Relaxed structures: SiO2

The crystal structure of SiO2 was changed from anatase to fluorite, rutile, Pnma or C2/m. The composition was held, and the atoms and the lattice relaxed within each structure's symmetry.

SiO2 (Pnma), relaxed in PBEsol (VASP):
{"group": "Pnma", "cell": {"a": 5.432, "b": 3.532, "c": 7.762}, "sites": [["O", "4c", 0.0003, 0.25, 0.4144], ["O", "4c", 0.2486, 0.25, 0.7508], ["Si", "4c", 0.0007, 0.75, 0.3628]]}

SiO2 (C2/m), relaxed in LDA (SIESTA):
{"group": "C2/m", "cell": {"a": 10.574, "b": 3.438, "c": 6.088, "beta": 105.47}, "sites": [["O", "4i", 0.0649, 0, 0.3812], ["O", "4i", 0.1203, 0, 0.9786], ["O", "4i", 0.1409, 0.5, 0.6948], ["O", "4i", 0.2243, 0.5, 0.3033], ["Si", "4i", 0.1051, 0, 0.7012], ["Si", "4i", 0.1865, 0, 0.245]]}
